Relaxed structures: CaLaAgSe3

One point defect at a time was put into CaLaAgSe3: Se-on-Ag antisite; La vacancy; Ag-on-La antisite. The perfect cell has 36 atoms. Its lattice was held, and the atoms relaxed.

CaLaAgSe3 (Cmcm), relaxed in r2SCAN:
{"group": "Cmcm", "cell": {"a": 4.186, "b": 13.584, "c": 11.22}, "sites": [["Ag", "4c", 0, 0.4806, 0.25], ["Ca", "4c", 0, 0.2399, 0.75], ["La", "4a", 0, 0, 0], ["Se", "4c", 0, 0.1014, 0.25], ["Se", "8f", 0, 0.3533, 0.0749]]}

CaLaAgSe3 (Cmcm), relaxed in PBEsol:
{"group": "Cmcm", "cell": {"a": 4.133, "b": 13.329, "c": 11.023}, "sites": [["Ag", "4c", 0, 0.4782, 0.25], ["Ca", "4c", 0, 0.2404, 0.75], ["La", "4a", 0, 0, 0], ["Se", "4c", 0, 0.0999, 0.25], ["Se", "8f", 0, 0.3503, 0.0733]]}

A neutral Se-on-Ag antisite in CaLaAgSe3 (Cmcm), 36-atom cell, spin-polarized, relaxed in r2SCAN:
{"group": "Amm2", "cell": {"a": 11.22, "b": 12.557, "c": 13.584}, "sites": [["Ag", "2b", 0.5, 0, 0.8558], ["Ag", "4d", 0, 0.1678, 0.3206], ["Ag", "4e", 0.5, 0.1677, 0.3533], ["Ca", "2a", 0, 0, 0.0967], ["Ca", "2b", 0.5, 0, 0.5771], ["Ca", "4d", 0, 0.1807, 0.5877], ["Ca", "4e", 0.5, 0.1667, 0.0762], ["La", "4c", 0.2503, 0, 0.3368], ["La", "8f", 0.2467, 0.1667, 0.8385], ["Se", "2a", 0, 0, 0.4407], ["Se", "2a", 0, 0, 0.7276], ["Se", "2b", 0.5, 0, 0.2346], ["Se", "4c", 0.2219, 0, 0.6814], ["Se", "4c", 0.3247, 0, 0.9836], ["Se", "4d", 0, 0.162, 0.9373], ["Se", "4e", 0.5, 0.1669, 0.7348], ["Se", "8f", 0.1741, 0.1663, 0.1911], ["Se", "8f", 0.3263, 0.168, 0.4814]]}

A neutral Se-on-Ag antisite in CaLaAgSe3 (Cmcm), 36-atom cell, spin-polarized, relaxed in PBEsol (doubtful):
{"group": "Amm2", "cell": {"a": 11.023, "b": 12.399, "c": 13.329}, "sites": [["Ag", "2b", 0.5, 0, 0.8582], ["Ag", "4d", 0, 0.1689, 0.3184], ["Ag", "4e", 0.5, 0.1657, 0.3586], ["Ca", "2a", 0, 0, 0.0974], ["Ca", "2b", 0.5, 0, 0.581], ["Ca", "4d", 0, 0.1826, 0.583], ["Ca", "4e", 0.5, 0.1661, 0.0772], ["La", "4c", 0.25, 0, 0.3372], ["La", "8f", 0.2488, 0.1666, 0.8377], ["Se", "2a", 0, 0, 0.438], ["Se", "2a", 0, 0, 0.7163], ["Se", "2b", 0.5, 0, 0.2371], ["Se", "4c", 0.23, 0, 0.6817], ["Se", "4c", 0.3236, 0, 0.987], ["Se", "4d", 0, 0.1574, 0.9315], ["Se", "4e", 0.5, 0.1689, 0.7381], ["Se", "8f", 0.1756, 0.1657, 0.188], ["Se", "8f", 0.3233, 0.1679, 0.4859]]}

A neutral La vacancy in CaLaAgSe3 (Cmcm), 36-atom cell, relaxed in r2SCAN:
{"group": "C2/m", "cell": {"a": 13.584, "b": 12.557, "c": 11.22, "beta": 90.0}, "sites": [["Ag", "4i", 0.0191, 0.5, 0.7526], ["Ag", "8j", 0.0206, 0.1462, 0.7653], ["Ca", "4i", 0.2479, 0, 0.7849], ["Ca", "8j", 0.2392, 0.3341, 0.7539], ["La", "2c", 0, 0, 0.5], ["La", "4g", 0, 0.3274, 0], ["La", "4h", 0, 0.3326, 0.5], ["Se", "4i", 0.1095, 0, 0.2641], ["Se", "4i", 0.1442, 0.5, 0.5749], ["Se", "4i", 0.1462, 0.5, 0.9303], ["Se", "8j", 0.095, 0.3285, 0.2505], ["Se", "8j", 0.1458, 0.1654, 0.5874], ["Se", "8j", 0.1577, 0.1787, 0.9223]]}

A neutral La vacancy in CaLaAgSe3 (Cmcm), 36-atom cell, relaxed in PBEsol:
{"group": "C2/m", "cell": {"a": 13.329, "b": 12.399, "c": 11.023, "beta": 90.0}, "sites": [["Ag", "4i", 0.0219, 0.5, 0.753], ["Ag", "8j", 0.024, 0.1581, 0.7575], ["Ca", "4i", 0.242, 0, 0.7742], ["Ca", "8j", 0.243, 0.3354, 0.7551], ["La", "2c", 0, 0, 0.5], ["La", "4g", 0, 0.3268, 0], ["La", "4h", 0, 0.3328, 0.5], ["Se", "4i", 0.0988, 0, 0.2519], ["Se", "4i", 0.1487, 0.5, 0.5751], ["Se", "4i", 0.149, 0.5, 0.9317], ["Se", "8j", 0.0955, 0.331, 0.2509], ["Se", "8j", 0.1506, 0.1659, 0.579], ["Se", "8j", 0.1594, 0.1774, 0.9252]]}

A neutral Ag-on-La antisite in CaLaAgSe3 (Cmcm), 36-atom cell, relaxed in r2SCAN:
{"group": "C2/m", "cell": {"a": 13.584, "b": 12.557, "c": 11.22, "beta": 90.0}, "sites": [["Ag", "2a", 0, 0, 0], ["Ag", "4i", 0.0154, 0.5, 0.7477], ["Ag", "8j", 0.0204, 0.166, 0.7548], ["Ca", "4i", 0.2357, 0, 0.7613], ["Ca", "8j", 0.2468, 0.3414, 0.7262], ["La", "2c", 0, 0, 0.5], ["La", "4g", 0, 0.3287, 0], ["La", "4h", 0, 0.3305, 0.5], ["Se", "4i", 0.1026, 0, 0.2666], ["Se", "4i", 0.1424, 0.5, 0.5694], ["Se", "4i", 0.1444, 0.5, 0.9197], ["Se", "8j", 0.1038, 0.3311, 0.2481], ["Se", "8j", 0.1326, 0.142, 0.9421], ["Se", "8j", 0.1479, 0.1674, 0.5779]]}

A neutral Ag-on-La antisite in CaLaAgSe3 (Cmcm), 36-atom cell, relaxed in PBEsol:
{"group": "C2/m", "cell": {"a": 13.329, "b": 12.399, "c": 11.023, "beta": 90.0}, "sites": [["Ag", "2a", 0, 0, 0], ["Ag", "4i", 0.0172, 0.5, 0.7482], ["Ag", "8j", 0.0236, 0.167, 0.7531], ["Ca", "4i", 0.2367, 0, 0.7575], ["Ca", "8j", 0.2457, 0.3409, 0.732], ["La", "2c", 0, 0, 0.5], ["La", "4g", 0, 0.3279, 0], ["La", "4h", 0, 0.3306, 0.5], ["Se", "4i", 0.1001, 0, 0.2619], ["Se", "4i", 0.1453, 0.5, 0.5692], ["Se", "4i", 0.1469, 0.5, 0.9222], ["Se", "8j", 0.1021, 0.3308, 0.2484], ["Se", "8j", 0.1361, 0.1421, 0.9429], ["Se", "8j", 0.1512, 0.167, 0.5751]]}
